Relaxed structures: CdTe

In CdTe, a fraction x of the Te atoms was replaced by S. Every composition used one cell of 8 atoms with 4 of these sites, and the atoms and the lattice relaxed.

CdTe (F-43m), relaxed in RPBE+D3 (GPAW):
{"group": "F-43m", "cell": {"a": 6.563}, "sites": [["Cd", "4a", 0, 0, 0], ["Te", "4c", 0.25, 0.25, 0.25]]}

CdTe (F-43m), relaxed in PBEsol+D3(BJ) (SIESTA):
{"group": "F-43m", "cell": {"a": 6.447}, "sites": [["Cd", "4a", 0, 0, 0], ["Te", "4c", 0.25, 0.25, 0.25]]}

Cd4Te3S (P-43m), relaxed in PBE (VASP):
{"group": "P-43m", "cell": {"a": 6.446}, "sites": [["Cd", "4e", 0.2353, 0.2353, 0.7647], ["S", "1a", 0, 0, 0], ["Te", "3c", 0, 0.5, 0.5]]}

Cd4Te3S (P-43m), relaxed in RPBE+D3 (GPAW):
{"group": "P-43m", "cell": {"a": 6.389}, "sites": [["Cd", "4e", 0.2343, 0.2343, 0.7657], ["S", "1a", 0, 0, 0], ["Te", "3c", 0, 0.5, 0.5]]}

Cd4Te3S (P-43m), relaxed in PBEsol+D3(BJ) (SIESTA):
{"group": "P-43m", "cell": {"a": 6.285}, "sites": [["Cd", "4e", 0.2344, 0.2344, 0.7656], ["S", "1a", 0, 0, 0], ["Te", "3c", 0, 0.5, 0.5]]}

Cd2TeS (P-4m2), relaxed in PBE (VASP):
{"group": "P-4m2", "cell": {"a": 4.443, "c": 6.26}, "sites": [["Cd", "2g", 0, 0.5, 0.2789], ["S", "1c", 0.5, 0.5, 0.5], ["Te", "1a", 0, 0, 0]]}

Cd2TeS (P-4m2), relaxed in RPBE+D3 (GPAW):
{"group": "P-4m2", "cell": {"a": 4.418, "c": 6.156}, "sites": [["Cd", "2g", 0, 0.5, 0.281], ["S", "1c", 0.5, 0.5, 0.5], ["Te", "1a", 0, 0, 0]]}

Cd2TeS (P-4m2), relaxed in r2SCAN+D3(BJ) (VASP):
{"group": "P-4m2", "cell": {"a": 4.391, "c": 6.145}, "sites": [["Cd", "2g", 0, 0.5, 0.28], ["S", "1c", 0.5, 0.5, 0.5], ["Te", "1a", 0, 0, 0]]}

Cd2TeS (P-4m2), relaxed in PBEsol+D3(BJ) (SIESTA):
{"group": "P-4m2", "cell": {"a": 4.342, "c": 6.08}, "sites": [["Cd", "2g", 0, 0.5, 0.281], ["S", "1c", 0.5, 0.5, 0.5], ["Te", "1a", 0, 0, 0]]}

Cd4TeS3 (P-43m), relaxed in PBE (VASP):
{"group": "P-43m", "cell": {"a": 6.104}, "sites": [["Cd", "4e", 0.236, 0.236, 0.236], ["S", "3d", 0, 0, 0.5], ["Te", "1b", 0.5, 0.5, 0.5]]}

Cd4TeS3 (P-43m), relaxed in RPBE+D3 (GPAW):
{"group": "P-43m", "cell": {"a": 6.048}, "sites": [["Cd", "4e", 0.2355, 0.2355, 0.2355], ["S", "3d", 0, 0, 0.5], ["Te", "1b", 0.5, 0.5, 0.5]]}

Cd4TeS3 (P-43m), relaxed in PBEsol+D3(BJ) (SIESTA):
{"group": "P-43m", "cell": {"a": 5.96}, "sites": [["Cd", "4e", 0.2351, 0.2351, 0.2351], ["S", "3d", 0, 0, 0.5], ["Te", "1b", 0.5, 0.5, 0.5]]}

CdS (F-43m), relaxed in RPBE+D3 (GPAW):
{"group": "F-43m", "cell": {"a": 5.879}, "sites": [["Cd", "4a", 0, 0, 0], ["S", "4c", 0.25, 0.25, 0.25]]}
